Relaxed structures: Bi3InSe6

In Bi3InSe6, one In atom in 4 was replaced by Ga, Cd or Sn. All runs used one cell of 40 atoms, in which the atoms and the lattice relaxed.

Bi3InSe6 (Cmc21), relaxed in r2SCAN (our DFT code):
{"group": "Cmc2_1", "cell": {"a": 11.568, "b": 14.391, "c": 6.984}, "sites": [["Bi", "4a", 0, 0.0971, 0.0097], ["Bi", "8b", 0.1868, 0.3978, 0.9206], ["In", "4a", 0, 0.3021, 0.3858], ["Se", "4a", 0, 0.2783, 0.7485], ["Se", "4a", 0, 0.4633, 0.2176], ["Se", "8b", 0.1624, 0.0312, 0.7155], ["Se", "8b", 0.1712, 0.2283, 0.1937]]}

Bi3InSe6 (Cmc21), relaxed in HSE06 (our DFT code):
{"group": "Cmc2_1", "cell": {"a": 11.722, "b": 14.529, "c": 6.934}, "sites": [["Bi", "4a", 0, 0.0999, 0.9699], ["Bi", "8b", 0.1863, 0.3881, 0.9576], ["In", "4a", 0, 0.2981, 0.3816], ["Se", "4a", 0, 0.279, 0.7478], ["Se", "4a", 0, 0.457, 0.2034], ["Se", "8b", 0.1613, 0.0251, 0.7111], ["Se", "8b", 0.1709, 0.2278, 0.1905]]}

Bi3InSe6 (Cmc21), relaxed in B1WC (VASP):
{"group": "Cmc2_1", "cell": {"a": 11.46, "b": 14.14, "c": 6.857}, "sites": [["Bi", "4a", 0, 0.0984, 0.0073], ["Bi", "8b", 0.1855, 0.3973, 0.9248], ["In", "4a", 0, 0.3018, 0.3844], ["Se", "4a", 0, 0.2765, 0.7503], ["Se", "4a", 0, 0.465, 0.2132], ["Se", "8b", 0.1628, 0.0316, 0.7173], ["Se", "8b", 0.1725, 0.2289, 0.1908]]}

Ga substituting for In in Bi3InSe6 (Cmc21), 1 in 4, relaxed in r2SCAN (our DFT code):
40
Lattice="5.783 -7.1748 6.9496 5.783 7.2242 7.0004 -5.783 7.2242 7.0004" pbc="T T T"
Bi 0 1.352 3.377
Se 0 4.069 5.437
Se 1.872 0.453 5.48
Se 3.803 3.91 5.641
Bi 3.499 1.557 7.536
In 5.783 -2.813 7.745
Ga 0 4.347 7.806
Se 5.783 3.205 8.743
Se 0 6.509 8.895
Se 5.783 -0.535 8.974
Se 1.887 -0.444 8.987
Se -1.885 3.344 8.987
Se 1.885 3.344 8.987
Se -3.91 6.774 9.001
Se 3.91 6.774 9.001
Se 3.816 -3.89 9.09
Bi 0 1.38 10.33
Bi 3.713 -1.324 11.109
Bi 7.853 -1.324 11.109
Bi -2.054 5.867 11.051
Bi 2.054 5.867 11.051
In 5.783 2.923 11.28
In 0 10.097 11.297
Se 0 4.035 12.215
Se 0 7.701 12.335
Se 5.783 0.558 12.374
Se 1.86 0.493 12.453
Se 9.706 0.493 12.453
Se 3.911 7.678 12.48
Se 3.79 3.952 12.623
Se 7.776 3.952 12.623
Se 1.98 11.134 12.641
Bi 5.783 5.797 13.947
Bi 0 12.958 13.991
Bi 3.53 1.612 14.495
Bi 8.036 1.612 14.495
Bi 2.284 8.781 14.537
Se 5.783 3.207 15.712
Se 3.896 6.78 15.987
Se 1.967 3.334 16.091

Ga substituting for In in Bi3InSe6 (Cmc21), 1 in 4, relaxed in PBEsol (our DFT code):
40
Lattice="5.7262 -7.1022 6.8909 5.7262 7.1007 6.8894 -5.7262 7.1007 6.8894" pbc="T T T"
Bi 0 1.4 3.374
Se 0 3.961 5.349
Se 1.873 0.44 5.392
Se 3.746 3.837 5.581
Bi 3.588 1.432 7.44
In 5.726 -2.799 7.697
Ga 0 4.29 7.723
Se 5.726 3.183 8.604
Se 0 6.498 8.75
Se 1.868 -0.468 8.854
Se 5.726 -0.471 8.861
Se -1.895 3.309 8.902
Se 1.895 3.309 8.902
Se -3.884 6.657 8.853
Se 3.884 6.657 8.853
Se 3.743 -3.836 9.041
Bi 0 1.388 10.203
Bi 3.626 -1.451 10.928
Bi 7.827 -1.451 10.928
Bi -2.094 5.647 10.862
Bi 2.094 5.647 10.862
In 5.726 2.832 11.13
In 0 9.907 11.126
Se 0 3.911 12.058
Se 1.858 0.461 12.271
Se 5.726 0.504 12.295
Se 9.595 0.461 12.271
Se 3.853 7.541 12.281
Se 0 7.566 12.271
Se 3.729 3.847 12.468
Se 7.723 3.847 12.468
Se 1.981 10.938 12.47
Bi 5.726 5.719 13.696
Bi 0 12.817 13.695
Bi 3.595 1.434 14.319
Bi 7.857 1.434 14.319
Bi 2.138 8.533 14.33
Se 5.726 3.148 15.491
Se 3.858 6.633 15.743
Se 1.983 3.264 15.93

Ga substituting for In in Bi3InSe6 (Cmc21), 1 in 4, relaxed in r2SCAN+D3(BJ)-ATM (our DFT code):
40
Lattice="5.7485 -7.1212 6.9276 5.7485 7.1415 6.9487 -5.7485 7.1415 6.9487" pbc="T T T"
Bi 0 1.37 3.368
Se 1.873 0.463 5.443
Se 0 3.993 5.405
Se 3.773 3.866 5.605
Bi 3.537 1.473 7.521
In 5.749 -2.8 7.723
Ga 0 4.299 7.766
Se 5.749 3.19 8.684
Se 0 6.481 8.812
Se 1.875 -0.473 8.93
Se 5.749 -0.5 8.904
Se -1.888 3.311 8.948
Se 1.888 3.311 8.948
Se -3.889 6.682 8.933
Se 3.889 6.682 8.933
Se 3.778 -3.856 9.071
Bi 0 1.381 10.27
Bi 3.655 -1.393 11.042
Bi 7.842 -1.393 11.042
Bi -2.078 5.748 10.981
Bi 2.078 5.748 10.981
In 5.749 2.872 11.206
In 0 9.974 11.208
Se 0 3.953 12.15
Se 5.749 0.538 12.341
Se 0 7.615 12.296
Se 1.861 0.486 12.372
Se 9.636 0.486 12.372
Se 3.876 7.605 12.391
Se 3.755 3.892 12.545
Se 7.742 3.892 12.545
Se 1.975 11.008 12.553
Bi 5.749 5.747 13.815
Bi 0 12.859 13.837
Bi 3.562 1.502 14.433
Bi 7.935 1.502 14.433
Bi 2.211 8.614 14.47
Se 5.749 3.172 15.616
Se 3.873 6.668 15.879
Se 1.971 3.286 16.019

Ga substituting for In in Bi3InSe6 (Cmc21), 1 in 4, relaxed in HSE06 (our DFT code):
40
Lattice="5.794 -7.2039 6.9286 5.794 7.1929 6.9167 -5.794 7.1929 6.9167" pbc="T T T"
Bi 0 1.368 3.405
Se 0 4.046 5.334
Se 1.864 0.395 5.445
Se 3.806 3.879 5.602
Bi 5.794 5.659 7.016
Bi 3.476 1.559 7.421
In 5.794 -2.856 7.697
Ga 0 4.282 7.709
Se 5.794 3.16 8.668
Se 0 6.44 8.822
Se 1.891 -0.457 8.928
Se -1.878 3.293 8.902
Se 1.878 3.293 8.902
Se -3.918 6.78 8.916
Se 3.918 6.78 8.916
Se 3.832 -3.924 9.037
Se 5.794 -0.591 8.95
Bi 0 1.343 10.309
Bi -2.04 5.825 10.892
Bi 2.04 5.825 10.892
Bi 3.721 -1.384 10.981
Bi 7.867 -1.384 10.981
In 5.794 2.865 11.203
In 0 10.05 11.187
Se 0 3.998 12.081
Se 0 7.639 12.187
Se 5.794 0.501 12.291
Se 1.855 0.407 12.363
Se 9.733 0.407 12.363
Se 3.93 7.588 12.361
Se 3.793 3.894 12.528
Se 7.795 3.894 12.528
Se 1.988 11.072 12.519
Bi 5.794 5.688 13.9
Bi 3.524 1.6 14.314
Bi 8.064 1.6 14.314
Bi 2.318 8.752 14.338
Se 5.794 3.144 15.581
Se 3.903 6.736 15.844
Se 1.962 3.269 15.954

Ga substituting for In in Bi3InSe6 (Cmc21), 1 in 4, relaxed in B1WC (VASP):
40
Lattice="5.7271 -7.0622 6.8287 5.7271 7.0559 6.822 -5.7271 7.0559 6.822" pbc="T T T"
Bi 0 1.412 3.387
Se 1.877 0.428 5.343
Se 0 3.93 5.291
Se 3.753 3.816 5.526
Bi 3.579 1.436 7.341
In 5.727 -2.786 7.626
Ga 0 4.249 7.646
Se 5.727 3.162 8.523
Se 0 6.438 8.679
Se 1.871 -0.466 8.772
Se 5.727 -0.485 8.799
Se -1.886 3.277 8.813
Se 1.886 3.277 8.813
Se -3.881 6.626 8.772
Se 3.881 6.626 8.772
Se 3.755 -3.819 8.956
Bi 0 1.387 10.15
Bi -2.093 5.596 10.725
Bi 2.093 5.596 10.725
Bi 3.621 -1.461 10.798
Bi 7.833 -1.461 10.798
In 5.727 2.816 11.026
In 0 9.849 11.021
Se 0 3.88 11.941
Se 1.861 0.449 12.157
Se 9.593 0.449 12.157
Se 5.727 0.513 12.198
Se 0 7.527 12.161
Se 3.851 7.484 12.165
Se 3.736 3.825 12.347
Se 7.719 3.825 12.347
Se 1.974 10.872 12.348
Bi 5.727 5.661 13.606
Bi 0 12.716 13.61
Bi 3.589 1.446 14.152
Bi 7.865 1.446 14.152
Bi 2.149 8.492 14.163
Se 5.727 3.131 15.346
Se 3.856 6.59 15.594
Se 1.972 3.237 15.778

Cd substituting for In in Bi3InSe6 (Cmc21), 1 in 4, relaxed in r2SCAN (our DFT code):
40
Lattice="5.8409 -7.2915 6.9119 5.8409 7.3142 6.9351 -5.8409 7.3142 6.9351" pbc="T T T"
Bi 0 1.6 3.604
Se 0 4.099 5.154
Se 1.881 0.457 5.453
Se 3.856 3.981 5.584
Bi 3.703 1.694 7.342
In 5.841 -2.933 7.733
Cd 0 4.469 7.724
Se 5.841 3.286 8.665
Se 0 6.881 8.837
Se 5.841 -0.61 8.928
Se 1.879 -0.313 8.896
Se -3.972 6.921 8.95
Se 3.972 6.921 8.95
Se 3.802 -3.956 9.017
Se -1.992 3.358 9.11
Se 1.992 3.358 9.11
Bi 0 1.483 10.449
Bi 3.713 -1.661 10.719
Bi 7.969 -1.661 10.719
Bi -2.278 5.575 10.855
Bi 2.278 5.575 10.855
In 5.841 2.973 11.192
In 0 10.191 11.197
Se 0 4.09 12.134
Se 5.841 0.635 12.345
Se 1.916 0.384 12.378
Se 9.766 0.384 12.378
Se 3.96 7.771 12.388
Se 3.859 4.019 12.53
Se 7.823 4.019 12.53
Se 0 7.937 12.495
Se 1.985 11.295 12.519
Bi 0 13.289 13.837
Bi 5.841 5.98 13.872
Bi 2.138 9.008 14.277
Bi 3.817 1.32 14.414
Bi 7.864 1.32 14.414
Se 5.841 3.257 15.569
Se 3.962 7.001 15.831
Se 2.039 3.358 15.952

Cd substituting for In in Bi3InSe6 (Cmc21), 1 in 4, relaxed in PBEsol (our DFT code):
40
Lattice="5.6792 -7.1259 6.9407 5.6792 7.122 6.9366 -5.6792 7.122 6.9366" pbc="T T T"
Bi 0 1.457 3.407
Se 0 3.935 5.147
Se 1.854 0.465 5.412
Se 3.7 3.845 5.617
Bi 3.556 1.47 7.51
In 5.679 -2.821 7.74
Cd 0 4.303 7.694
Se 5.679 3.201 8.696
Se 5.679 -0.49 8.913
Se 1.834 -0.447 8.885
Se 0 6.644 8.927
Se -3.847 6.672 8.894
Se 3.847 6.672 8.894
Se 3.68 -3.852 9.068
Se -1.98 3.262 9.122
Se 1.98 3.262 9.122
Bi 0 1.415 10.307
Bi 3.597 -1.469 10.948
Bi 7.761 -1.469 10.948
Bi -2.095 5.655 10.922
Bi 2.095 5.655 10.922
In 5.679 2.815 11.228
In 0 9.901 11.21
Se 0 3.928 12.144
Se 3.825 7.587 12.349
Se 1.858 0.448 12.366
Se 9.5 0.448 12.366
Se 5.679 0.461 12.369
Se 0 7.593 12.412
Se 3.698 3.847 12.574
Se 7.661 3.847 12.574
Se 1.979 10.967 12.553
Bi 5.679 5.748 13.757
Bi 0 12.878 13.751
Bi 2.123 8.592 14.447
Bi 3.606 1.39 14.459
Bi 7.752 1.39 14.459
Se 5.679 3.204 15.624
Se 3.845 6.675 15.821
Se 1.999 3.27 16.004

Cd substituting for In in Bi3InSe6 (Cmc21), 1 in 4, relaxed in r2SCAN+D3(BJ)-ATM (our DFT code):
40
Lattice="5.795 -7.2036 6.8887 5.795 7.219 6.9045 -5.795 7.219 6.9045" pbc="T T T"
Bi 0 1.546 3.527
Se 0 4.023 5.13
Se 1.881 0.454 5.413
Se 3.813 3.926 5.569
Bi 3.668 1.613 7.367
In 5.795 -2.88 7.705
Cd 0 4.403 7.682
Se 5.795 3.255 8.634
Se 1.873 -0.356 8.845
Se 0 6.782 8.844
Se 5.795 -0.556 8.88
Se -3.935 6.801 8.888
Se 3.935 6.801 8.888
Se 3.767 -3.905 8.992
Se -1.99 3.309 9.073
Se 1.99 3.309 9.073
Bi 0 1.465 10.344
Bi 3.679 -1.591 10.75
Bi 7.911 -1.591 10.75
Bi -2.221 5.57 10.83
Bi 2.221 5.57 10.83
In 0 10.052 11.149
In 5.795 2.903 11.151
Se 0 4.015 12.086
Se 1.911 0.414 12.309
Se 9.679 0.414 12.309
Se 5.795 0.569 12.303
Se 3.914 7.673 12.318
Se 0 7.787 12.408
Se 3.813 3.943 12.487
Se 7.777 3.943 12.487
Se 1.982 11.145 12.473
Bi 0 13.103 13.734
Bi 5.795 5.863 13.777
Bi 2.127 8.832 14.272
Bi 3.749 1.34 14.364
Bi 7.841 1.34 14.364
Se 5.795 3.238 15.513
Se 3.923 6.863 15.749
Se 2.028 3.314 15.896

Cd substituting for In in Bi3InSe6 (Cmc21), 1 in 4, relaxed in HSE06 (our DFT code):
40
Lattice="5.8611 -7.3094 6.8442 5.8611 7.374 6.9114 -5.8611 7.374 6.9114" pbc="T T T"
Bi 0 1.602 3.636
Se 0 4.129 5.129
Se 1.88 0.456 5.448
Se 3.884 4.025 5.548
Bi 5.861 6.045 6.942
Bi 3.725 1.783 7.253
In 5.861 -2.955 7.665
Cd 0 4.528 7.699
Se 5.861 3.334 8.596
Se 0 6.964 8.76
Se 3.82 -3.956 8.945
Se 5.861 -0.633 8.858
Se 1.872 -0.245 8.87
Se -3.987 7.033 8.937
Se 3.987 7.033 8.937
Se -1.993 3.401 9.068
Se 1.993 3.401 9.068
Bi 0 1.499 10.438
Bi 3.751 -1.708 10.585
Bi 7.972 -1.708 10.585
Bi -2.299 5.57 10.773
Bi 2.299 5.57 10.773
In 5.861 3.075 11.121
In 0 10.293 11.14
Se 0 4.143 12.051
Se 1.911 0.368 12.318
Se 9.811 0.368 12.318
Se 5.861 0.729 12.254
Se 3.981 7.83 12.36
Se 3.888 4.098 12.469
Se 7.834 4.098 12.469
Se 0 8.054 12.454
Se 1.977 11.399 12.459
Bi 5.861 6.096 13.864
Bi 2.136 9.157 14.164
Bi 3.867 1.368 14.282
Bi 7.855 1.368 14.282
Se 5.861 3.302 15.445
Se 3.989 7.129 15.781
Se 2.041 3.418 15.856

Sn substituting for In in Bi3InSe6 (Cmc21), 1 in 4, relaxed in r2SCAN (our DFT code):
40
Lattice="5.7808 -7.2203 7.0201 5.7808 7.2331 7.0332 -5.7808 7.2331 7.0332" pbc="T T T"
Bi 0 1.336 3.341
Se 0 4.045 5.355
Se 1.87 0.48 5.55
Se 3.805 3.985 5.641
Bi 3.66 1.315 7.691
In 5.781 -2.902 7.784
Sn 0 4.343 7.87
Se 5.781 3.179 8.758
Se 5.781 -0.529 8.871
Se 0 6.686 8.928
Se -3.9 6.741 9.046
Se 3.9 6.741 9.046
Se 1.877 -0.5 9.065
Se -1.99 3.278 9.127
Se 1.99 3.278 9.127
Se 3.824 -3.951 9.171
Bi 0 1.401 10.396
Bi 3.564 -1.339 11.242
Bi 7.998 -1.339 11.242
Bi -2.18 5.869 11.228
Bi 2.18 5.869 11.228
In 5.781 2.876 11.302
In 0 10.179 11.307
Se 0 4.058 12.282
Se 5.781 0.553 12.45
Se 0 7.811 12.405
Se 1.848 0.528 12.56
Se 9.713 0.528 12.56
Se 3.911 7.713 12.584
Se 3.81 3.959 12.657
Se 7.752 3.959 12.657
Se 1.976 11.218 12.674
Bi 5.781 5.799 13.898
Bi 0 13.035 13.942
Bi 3.575 1.481 14.699
Bi 7.987 1.481 14.699
Bi 2.12 8.548 14.724
Se 5.781 3.207 15.782
Se 3.904 6.733 16.098
Se 1.957 3.283 16.204

Sn substituting for In in Bi3InSe6 (Cmc21), 1 in 4, relaxed in PBEsol (our DFT code):
40
Lattice="5.7444 -7.1348 6.909 5.7444 7.1355 6.9097 -5.7444 7.1355 6.9097" pbc="T T T"
Bi 0 1.346 3.317
Se 0 3.932 5.221
Se 1.853 0.469 5.426
Se 3.752 3.882 5.588
Bi 3.648 1.38 7.484
In 5.744 -2.836 7.696
Sn 0 4.307 7.752
Se 5.744 3.18 8.612
Se 5.744 -0.482 8.825
Se 1.866 -0.482 8.871
Se -3.87 6.66 8.861
Se 0 6.657 8.855
Se 3.87 6.66 8.861
Se -2.006 3.267 9.022
Se 2.006 3.267 9.022
Se 3.771 -3.869 9.062
Bi 0 1.367 10.251
Bi 3.586 -1.409 10.953
Bi 7.903 -1.409 10.953
Bi -2.149 5.736 10.978
Bi 2.149 5.736 10.978
In 5.744 2.804 11.144
In 0 10.01 11.145
Se 0 3.959 12.072
Se 1.848 0.482 12.316
Se 5.744 0.485 12.324
Se 9.64 0.482 12.316
Se 0 7.648 12.267
Se 3.891 7.605 12.335
Se 3.759 3.864 12.477
Se 7.73 3.864 12.477
Se 1.992 11.017 12.497
Bi 5.744 5.725 13.691
Bi 0 12.878 13.709
Bi 3.588 1.463 14.391
Bi 7.901 1.463 14.391
Bi 2.096 8.516 14.394
Se 5.744 3.185 15.516
Se 3.878 6.654 15.781
Se 1.973 3.267 15.971

Sn substituting for In in Bi3InSe6 (Cmc21), 1 in 4, relaxed in r2SCAN+D3(BJ)-ATM (our DFT code):
40
Lattice="5.7627 -7.1669 6.9681 5.7627 7.1789 6.9803 -5.7627 7.1789 6.9803" pbc="T T T"
Bi 0 1.321 3.316
Se 0 3.985 5.306
Se 1.867 0.496 5.495
Se 3.783 3.938 5.612
Bi 3.649 1.33 7.622
In 5.763 -2.871 7.738
Sn 0 4.312 7.814
Se 5.763 3.18 8.695
Se 5.763 -0.513 8.839
Se 0 6.649 8.883
Se 1.871 -0.511 8.981
Se -3.882 6.679 8.964
Se 3.882 6.679 8.964
Se 3.801 -3.908 9.116
Se -1.994 3.264 9.072
Se 1.994 3.264 9.072
Bi 0 1.375 10.322
Bi 3.564 -1.358 11.134
Bi 7.961 -1.358 11.134
Bi -2.165 5.815 11.134
Bi 2.165 5.815 11.134
In 5.763 2.85 11.227
In 0 10.097 11.231
Se 0 4.006 12.192
Se 0 7.737 12.334
Se 5.763 0.536 12.383
Se 1.849 0.529 12.45
Se 9.676 0.529 12.45
Se 3.896 7.675 12.475
Se 3.787 3.92 12.573
Se 7.738 3.92 12.573
Se 1.98 11.117 12.593
Bi 5.763 5.772 13.793
Bi 0 12.95 13.838
Bi 3.576 1.479 14.572
Bi 7.949 1.479 14.572
Bi 2.114 8.509 14.603
Se 5.763 3.204 15.666
Se 3.892 6.667 15.961
Se 1.961 3.271 16.097

Sn substituting for In in Bi3InSe6 (Cmc21), 1 in 4, relaxed in HSE06 (our DFT code):
40
Lattice="5.7987 -7.2087 6.934 5.7987 7.2626 6.9893 -5.7987 7.2626 6.9893" pbc="T T T"
Bi 0 1.353 3.349
Se 0 4.099 5.377
Se 1.907 0.413 5.471
Se 3.814 4.028 5.606
Bi 3.748 1.316 7.493
In 5.799 -2.88 7.728
Sn 0 4.442 7.868
Se 5.799 -0.478 8.745
Se 5.799 3.202 8.661
Se 0 6.759 8.942
Se 1.899 -0.425 8.98
Se -3.93 6.785 8.974
Se 3.93 6.785 8.974
Se 3.847 -3.944 9.089
Se -1.983 3.362 9.087
Se 1.983 3.362 9.087
Bi 0 1.452 10.282
Bi -2.222 5.718 11.053
Bi 2.222 5.718 11.053
Bi 3.539 -1.278 11.163
Bi 8.058 -1.278 11.163
In 5.799 2.875 11.2
In 0 10.297 11.222
Se 0 4.071 12.191
Se 1.836 0.566 12.444
Se 5.799 0.586 12.381
Se 9.761 0.566 12.444
Se 0 7.963 12.392
Se 3.892 7.675 12.46
Se 3.852 3.978 12.565
Se 7.746 3.978 12.565
Se 1.985 11.29 12.595
Bi 5.799 5.885 13.838
Bi 0 13.078 13.91
Bi 3.565 1.54 14.545
Bi 8.033 1.54 14.545
Bi 2.051 8.579 14.482
Se 5.799 3.249 15.615
Se 3.9 6.837 15.969
Se 1.952 3.319 16.079
